Relaxed structures: FePtSb6

In FePtSb6, one Pt atom in 4 was replaced by Co, Ni or Ir. All runs used one cell of 32 atoms, in which the atoms and the lattice relaxed.

Co substituting for Pt in FePtSb6 (C2/m), 1 in 4, spin-polarized, relaxed in r2SCAN:
32
Lattice="-0.0087 9.2067 -0.0136 -6.5102 -0.0035 6.5154 6.5228 -0.0158 6.514" pbc="T T T"
Sb -1.058 3.139 1.079
Sb 0.043 0.079 2.062
Pt -0.003 6.9 3.247
Co 0.001 2.297 3.254
Sb -2.224 1.537 4.3
Sb 4.213 3.14 4.308
Sb 4.197 6.117 4.318
Sb -2.303 7.723 4.328
Sb -0.041 4.515 4.446
Sb 1.06 1.454 5.429
Sb -5.384 3.161 5.523
Sb -5.4 6.035 5.52
Sb 1.12 7.774 5.507
Sb -2.172 4.591 6.41
Fe -3.254 2.295 6.512
Fe 3.262 2.289 6.511
Sb 2.13 4.616 6.54
Fe -3.259 6.898 6.505
Fe 3.258 6.892 6.504
Sb 4.386 9.169 6.468
Sb -4.336 -0.001 6.613
Sb -1.124 1.429 7.5
Sb 5.396 6.01 7.501
Sb -1.117 7.762 7.489
Sb 0.003 4.588 8.463
Sb 2.312 1.438 8.714
Sb -4.284 3.053 8.724
Sb -4.214 6.074 8.682
Sb 2.319 7.667 8.69
Pt 0.007 2.287 9.769
Pt 0.003 6.891 9.762
Sb 0.012 -0.013 11.074

Co substituting for Pt in FePtSb6 (C2/m), 1 in 4, spin-polarized, relaxed in PBEsol:
32
Lattice="-0.0132 9.1306 -0.0006 -6.4455 0.0089 6.4744 6.46 -0.0098 6.4751" pbc="T T T"
Sb 0.007 0.089 2.04
Co 0 2.282 3.237
Pt -0.006 6.848 3.237
Sb -2.192 1.55 4.285
Sb 4.161 3.073 4.316
Sb 4.156 6.041 4.313
Sb -2.283 7.681 4.321
Sb -0.006 4.476 4.434
Sb 1.108 1.468 5.381
Sb -5.352 3.128 5.517
Sb -5.345 6.001 5.498
Sb 1.112 7.705 5.486
Sb 4.313 -0.001 6.413
Sb -2.161 4.563 6.37
Fe -3.222 2.287 6.474
Fe 3.23 2.278 6.475
Sb 2.147 4.556 6.537
Fe 3.224 6.843 6.474
Fe -3.229 6.852 6.474
Sb -4.283 0.01 6.579
Sb -1.093 1.446 7.432
Sb 5.336 5.98 7.463
Sb -1.113 7.704 7.451
Sb 5.353 3.087 7.569
Sb -0.016 4.564 8.414
Sb 2.3 1.482 8.633
Sb -4.175 6.024 8.627
Sb 2.291 7.645 8.636
Sb -4.253 3.024 8.664
Pt 0.008 2.282 9.712
Pt 0.001 6.847 9.712
Sb 0.031 0 11.01

Ni substituting for Pt in FePtSb6 (C2/m), 1 in 4, relaxed in r2SCAN:
32
Lattice="-0.0104 9.197 -0.001 -6.5002 0.0066 6.5215 6.5158 -0.008 6.523" pbc="T T T"
Sb 0.005 0.065 2.026
Ni 0.001 2.299 3.261
Pt -0.004 6.897 3.26
Sb -2.248 1.526 4.318
Sb 4.198 3.096 4.34
Sb 4.194 6.089 4.336
Sb -2.308 7.708 4.339
Sb -0.003 4.533 4.496
Sb 1.108 1.458 5.468
Sb -5.385 3.164 5.535
Sb -5.391 6.035 5.529
Sb 1.117 7.762 5.525
Sb 4.342 -0.002 6.433
Sb -2.171 4.598 6.417
Fe -3.249 2.302 6.522
Fe 3.259 2.295 6.522
Fe -3.254 6.901 6.521
Fe 3.254 6.893 6.522
Sb -4.327 0.007 6.626
Sb 2.177 4.591 6.612
Sb -1.112 1.44 7.509
Sb 5.391 6.025 7.519
Sb -1.117 7.766 7.514
Sb 5.41 3.132 7.577
Sb 0.003 4.597 8.482
Sb 2.32 1.493 8.705
Sb -4.25 3.078 8.725
Sb -4.2 6.093 8.703
Sb 2.314 7.698 8.708
Pt 0.009 2.298 9.783
Pt 0.004 6.897 9.783
Sb 0.015 -0.001 11.084

Ni substituting for Pt in FePtSb6 (C2/m), 1 in 4, relaxed in PBEsol:
32
Lattice="-0.011 9.1263 -0.004 -6.4546 0.0049 6.4842 6.473 -0.0106 6.4885" pbc="T T T"
Sb -0.009 0.069 2.016
Ni 0.002 2.28 3.242
Pt -0.004 6.843 3.24
Sb -2.223 1.522 4.301
Sb 4.172 3.069 4.324
Sb 4.168 6.041 4.32
Sb -2.289 7.652 4.323
Sb 0.013 4.491 4.468
Sb 1.107 1.46 5.434
Sb -5.35 3.126 5.511
Sb -5.35 5.998 5.5
Sb 1.114 7.691 5.498
Sb 4.301 -0.004 6.4
Sb -2.171 4.56 6.376
Fe -3.225 2.283 6.484
Fe 3.238 2.275 6.486
Fe -3.231 6.846 6.482
Fe 3.233 6.838 6.484
Sb -4.28 0.005 6.592
Sb 2.176 4.554 6.573
Sb -1.101 1.439 7.457
Sb 5.369 3.09 7.539
Sb 5.352 5.985 7.471
Sb -1.112 7.693 7.464
Sb -0.013 4.559 8.426
Sb 2.304 1.481 8.649
Sb -4.173 6.039 8.642
Sb 2.298 7.635 8.649
Sb -4.228 3.044 8.667
Pt 0.011 2.277 9.729
Pt 0.006 6.84 9.727
Sb 0.034 -0.004 11.031

Ir substituting for Pt in FePtSb6 (C2/m), 1 in 4, spin-polarized, relaxed in r2SCAN:
32
Lattice="0.0003 9.2344 -0.0004 -6.5219 -0.0005 6.5415 6.5338 -0.0001 6.5393" pbc="T T T"
Sb 0.008 0.022 1.996
Ir 0.003 2.308 3.27
Pt 0.003 6.926 3.27
Sb -2.281 1.527 4.334
Sb 4.215 3.121 4.348
Sb -2.306 7.75 4.348
Sb 4.217 6.111 4.35
Sb -0.002 4.594 4.544
Sb 1.134 1.45 5.503
Sb 1.134 7.8 5.542
Sb -5.418 3.174 5.564
Sb -5.408 6.053 5.554
Sb 4.366 0.002 6.467
Fe -3.258 2.308 6.541
Fe 3.27 2.308 6.54
Sb -2.147 4.615 6.46
Fe -3.258 6.925 6.541
Fe 3.27 6.926 6.54
Sb -4.369 0.002 6.622
Sb 2.174 4.615 6.612
Sb -1.098 1.442 7.518
Sb 5.407 6.051 7.537
Sb -1.108 7.797 7.527
Sb 5.405 3.167 7.577
Sb 0.017 4.616 8.518
Sb 2.325 1.496 8.731
Sb -4.234 3.09 8.748
Sb -4.209 6.101 8.734
Sb 2.323 7.74 8.729
Pt 0.009 2.308 9.811
Pt 0.009 6.925 9.81
Sb 0.001 0 11.103

Ir substituting for Pt in FePtSb6 (C2/m), 1 in 4, spin-polarized, relaxed in PBEsol:
32
Lattice="-0.0006 9.1618 0 -6.4643 0.0004 6.5077 6.4782 -0.0005 6.5076" pbc="T T T"
Sb -0.001 0.021 1.986
Ir 0.003 2.29 3.254
Pt 0.003 6.871 3.254
Sb -2.262 1.517 4.329
Sb 4.179 3.091 4.339
Sb 4.18 6.069 4.34
Sb -2.285 7.691 4.342
Sb 0.008 4.56 4.522
Sb 1.127 1.448 5.478
Sb -5.36 3.138 5.535
Sb -5.349 6.019 5.523
Sb 1.124 7.729 5.517
Sb 4.319 0.001 6.431
Sb -2.162 4.579 6.411
Fe -3.229 2.291 6.508
Fe 3.242 2.29 6.508
Fe -3.229 6.872 6.508
Fe 3.242 6.871 6.508
Sb -4.296 0.002 6.605
Sb 2.166 4.579 6.584
Sb -1.097 1.443 7.48
Sb 5.358 3.133 7.537
Sb 5.36 6.013 7.498
Sb -1.109 7.724 7.492
Sb -0.008 4.58 8.467
Sb 2.306 1.489 8.676
Sb -4.195 3.064 8.686
Sb -4.173 6.052 8.673
Sb 2.304 7.673 8.675
Pt 0.01 2.29 9.762
Pt 0.01 6.871 9.761
Sb 0.028 0.001 11.056
